Relaxed structures: Ga2AlBN4

Biaxial strain was applied to Ga2AlBN4 in the (001) plane. Positive strain is tensile. The atoms and the rest of the lattice relaxed, so that the only stress is the imposed one.

Ga2AlBN4 (P-42m), relaxed in rev-vdW-DF2 (VASP):
{"group": "P-42m", "cell": {"a": 4.267, "c": 4.263}, "sites": [["Al", "1a", 0, 0, 0], ["B", "1d", 0.5, 0.5, 0], ["Ga", "2f", 0, 0.5, 0.5], ["N", "4n", 0.2738, 0.2738, 0.7849]]}

Ga2AlBN4 (P-42m), +0.75% biaxial strain in the (001) plane, relaxed in PBEsol (Quantum ESPRESSO):
{"group": "P-42m", "cell": {"a": 4.285, "c": 4.208}, "sites": [["Al", "1a", 0, 0, 0], ["B", "1d", 0.5, 0.5, 0], ["Ga", "2f", 0, 0.5, 0.5], ["N", "4n", 0.2743, 0.2743, 0.7849]]}

Ga2AlBN4 (P-42m), +0.75% biaxial strain in the (001) plane, relaxed in rev-vdW-DF2 (VASP):
{"group": "P-42m", "cell": {"a": 4.299, "c": 4.231}, "sites": [["Al", "1a", 0, 0, 0], ["B", "1d", 0.5, 0.5, 0], ["Ga", "2f", 0, 0.5, 0.5], ["N", "4n", 0.2737, 0.2737, 0.7852]]}

Ga2AlBN4 (P-42m), +1.5% biaxial strain in the (001) plane, relaxed in PBEsol (Quantum ESPRESSO):
{"group": "P-42m", "cell": {"a": 4.317, "c": 4.175}, "sites": [["Al", "1a", 0, 0, 0], ["B", "1d", 0.5, 0.5, 0], ["Ga", "2f", 0, 0.5, 0.5], ["N", "4n", 0.2742, 0.2742, 0.7852]]}

Ga2AlBN4 (P-42m), +1.5% biaxial strain in the (001) plane, relaxed in rev-vdW-DF2 (VASP):
{"group": "P-42m", "cell": {"a": 4.331, "c": 4.199}, "sites": [["Al", "1a", 0, 0, 0], ["B", "1d", 0.5, 0.5, 0], ["Ga", "2f", 0, 0.5, 0.5], ["N", "4n", 0.2737, 0.2737, 0.7855]]}

Ga2AlBN4 (P-42m), +2.25% biaxial strain in the (001) plane, relaxed in PBEsol (Quantum ESPRESSO):
{"group": "P-42m", "cell": {"a": 4.349, "c": 4.141}, "sites": [["Al", "1a", 0, 0, 0], ["B", "1d", 0.5, 0.5, 0], ["Ga", "2f", 0, 0.5, 0.5], ["N", "4n", 0.2742, 0.2742, 0.7855]]}

Ga2AlBN4 (P-42m), +2.25% biaxial strain in the (001) plane, relaxed in rev-vdW-DF2 (VASP):
{"group": "P-42m", "cell": {"a": 4.363, "c": 4.167}, "sites": [["Al", "1a", 0, 0, 0], ["B", "1d", 0.5, 0.5, 0], ["Ga", "2f", 0, 0.5, 0.5], ["N", "4n", 0.2736, 0.2736, 0.7858]]}

Ga2AlBN4 (P-42m), +2.25% biaxial strain in the (001) plane, other dimensions held, relaxed in PBEsol (Quantum ESPRESSO):
{"group": "P-42m", "cell": {"a": 4.349, "c": 4.24}, "sites": [["Al", "1a", 0, 0, 0], ["B", "1d", 0.5, 0.5, 0], ["Ga", "2f", 0, 0.5, 0.5], ["N", "4n", 0.2741, 0.2741, 0.7848]]}

Ga2AlBN4 (P-42m), +2.25% biaxial strain in the (001) plane, other dimensions held, relaxed in rev-vdW-DF2 (VASP):
{"group": "P-42m", "cell": {"a": 4.363, "c": 4.263}, "sites": [["Al", "1a", 0, 0, 0], ["B", "1d", 0.5, 0.5, 0], ["Ga", "2f", 0, 0.5, 0.5], ["N", "4n", 0.2735, 0.2735, 0.7851]]}
